Relaxed structures: InGa2P3

In InGa2P3, a fraction x of the P atoms was replaced by Sb. Every composition used one cell of 12 atoms with 6 of these sites, and the atoms and the lattice relaxed.

In2Ga4SbP5 (Cm), relaxed in PBEsol:
{"group": "Cm", "cell": {"a": 20.941, "b": 3.987, "c": 6.609, "beta": 90.34}, "sites": [["Ga", "2a", 0.0574, 0.5, 0.9697], ["Ga", "2a", 0.2228, 0, 0.0015], ["Ga", "2a", 0.278, 0.5, 0.5025], ["Ga", "2a", 0.4339, 0, 0.5136], ["In", "2a", 0.1214, 0, 0.5079], ["In", "2a", 0.3878, 0.5, 0.0073], ["P", "2a", 0.1146, 0, 0.8878], ["P", "2a", 0.2321, 0, 0.3647], ["P", "2a", 0.2722, 0.5, 0.868], ["P", "2a", 0.3843, 0.5, 0.3955], ["P", "2a", 0.4483, 0, 0.8666], ["Sb", "2a", 0.0471, 0.5, 0.3589]]}

InGa2Sb2P (Cmc21), relaxed in PBEsol:
{"group": "Cmc2_1", "cell": {"a": 4.226, "b": 21.989, "c": 7.018}, "sites": [["Ga", "4a", 0, 0.2138, 0.0147], ["Ga", "4a", 0, 0.4364, 0.5105], ["In", "4a", 0, 0.1121, 0.471], ["P", "4a", 0, 0.1109, 0.107], ["Sb", "4a", 0, 0.2279, 0.6397], ["Sb", "4a", 0, 0.4505, 0.1352]]}

In2Ga4Sb5P (Cm), relaxed in PBEsol:
{"group": "Cm", "cell": {"a": 22.453, "b": 4.317, "c": 7.13, "beta": 90.1}, "sites": [["Ga", "2a", 0.0547, 0.5, 0.9948], ["Ga", "2a", 0.2233, 0, 0.9932], ["Ga", "2a", 0.2877, 0.5, 0.4902], ["Ga", "2a", 0.4348, 0, 0.4949], ["In", "2a", 0.1122, 0, 0.4951], ["In", "2a", 0.3881, 0.5, 0.0351], ["P", "2a", 0.3891, 0.5, 0.3961], ["Sb", "2a", 0.0458, 0.5, 0.363], ["Sb", "2a", 0.1117, 0, 0.8869], ["Sb", "2a", 0.2313, 0, 0.3641], ["Sb", "2a", 0.276, 0.5, 0.8628], ["Sb", "2a", 0.4454, 0, 0.8679]]}
